Relaxed structures: NiP2

In NiP2, every P atom was replaced by As or Se. Each began in the structure of NiP2, and the atoms and the lattice relaxed within its symmetry.

NiAs2 (Pa-3), relaxed in PBEsol (VASP):
{"group": "Pa-3", "cell": {"a": 5.711}, "sites": [["As", "8c", 0.1239, 0.6239, 0.8761], ["Ni", "4a", 0, 0, 0]]}

NiSe2 (Pa-3), relaxed in PBE (GPAW):
{"group": "Pa-3", "cell": {"a": 5.938}, "sites": [["Ni", "4a", 0, 0, 0], ["Se", "8c", 0.1235, 0.6235, 0.8765]]}

NiSe2 (Pa-3), held on the lattice of NiP2, relaxed in PBEsol (VASP):
{"group": "Pa-3", "cell": {"a": 5.397}, "sites": [["Ni", "4a", 0, 0, 0], ["Se", "8c", 0.1326, 0.6326, 0.8674]]}

NiSe2 (Pa-3), held on the lattice of NiP2, relaxed in PBE (GPAW):
{"group": "Pa-3", "cell": {"a": 5.468}, "sites": [["Ni", "4a", 0, 0, 0], ["Se", "8c", 0.1319, 0.6319, 0.8681]]}
